Relaxed structures: AsP

Sheets with different numbers of layers were taken from layered AsP, stacked as in the bulk. Each sheet stands free in vacuum, and its atoms and in-plane lattice relaxed.

AsP (P2/m), relaxed in rVV10:
{"group": "P2/m", "cell": {"a": 4.298, "b": 3.635, "c": 5.712, "beta": 103.16}, "sites": [["As", "2m", 0.0465, 0, 0.2378], ["P", "2n", 0.4354, 0.5, 0.2964]]}

A sheet of AsP (P2/m), 1 layer, relaxed in rVV10:
4
Lattice="6.0142 0 0 0 3.4851 0 0 0 14.4442" pbc="T T F"
As 4.977 0 6.492
P 2.045 1.743 6.629
P 3.969 1.743 7.816
As 1.038 0 7.953

A sheet of AsP (P2/m), 1 layer, relaxed in r2SCAN+D3(BJ):
4
Lattice="5.909 0 0 0 3.4222 0 0 0 14.4442" pbc="T T F"
As 4.895 0 6.506
P 2.004 1.711 6.638
P 3.905 1.711 7.807
As 1.014 0 7.938

A sheet of AsP (P2/m), 2 layers, relaxed in rVV10:
8
Lattice="6.0435 0 0 0 3.5028 0 0 0 18.2303" pbc="T T F"
As 4.994 0 6.075
P 2.054 1.751 6.217
P 3.987 1.751 7.396
As 1.035 0 7.533
As 3.05 0 10.697
P 0.098 1.751 10.835
P 2.031 1.751 12.013
As 5.135 0 12.156

A sheet of AsP (P2/m), 2 layers, relaxed in r2SCAN+D3(BJ):
8
Lattice="5.9172 0 0 0 3.4277 0 0 0 18.2303" pbc="T T F"
As 4.888 0 6.006
P 1.995 1.714 6.139
P 3.9 1.714 7.304
As 1.002 0 7.435
As 2.998 0 10.795
P 0.1 1.714 10.926
P 2.005 1.714 12.092
As 5.029 0 12.225

A sheet of AsP (P2/m), 3 layers, relaxed in rVV10:
12
Lattice="6.1442 0 0 0 3.5671 0 0 0 22.0164" pbc="T T F"
As 5.043 0 6.227
P 2.084 1.784 6.366
P 4.034 1.784 7.525
As 1.041 0 7.649
As 3.088 0 10.29
P 0.101 1.784 10.45
P 2.062 1.784 11.567
As 5.218 0 11.726
As 1.121 0 14.367
P 4.273 1.784 14.491
P 0.078 1.784 15.651
As 3.263 0 15.79
